Relaxed structures: LaNi2SnGe

In LaNi2SnGe, every Ge atom was replaced by Si or Pb. Each began in the structure of LaNi2SnGe, and the atoms and the lattice relaxed within its symmetry.

LaNi2SnSi (I4mm), held on the lattice of LaNi2SnGe, relaxed in PBE:
{"group": "I4mm", "cell": {"a": 4.342, "c": 10.287}, "sites": [["La", "2a", 0, 0, 0.0108], ["Ni", "4b", 0, 0.5, 0.2354], ["Si", "2a", 0, 0, 0.6473], ["Sn", "2a", 0, 0, 0.3712]]}
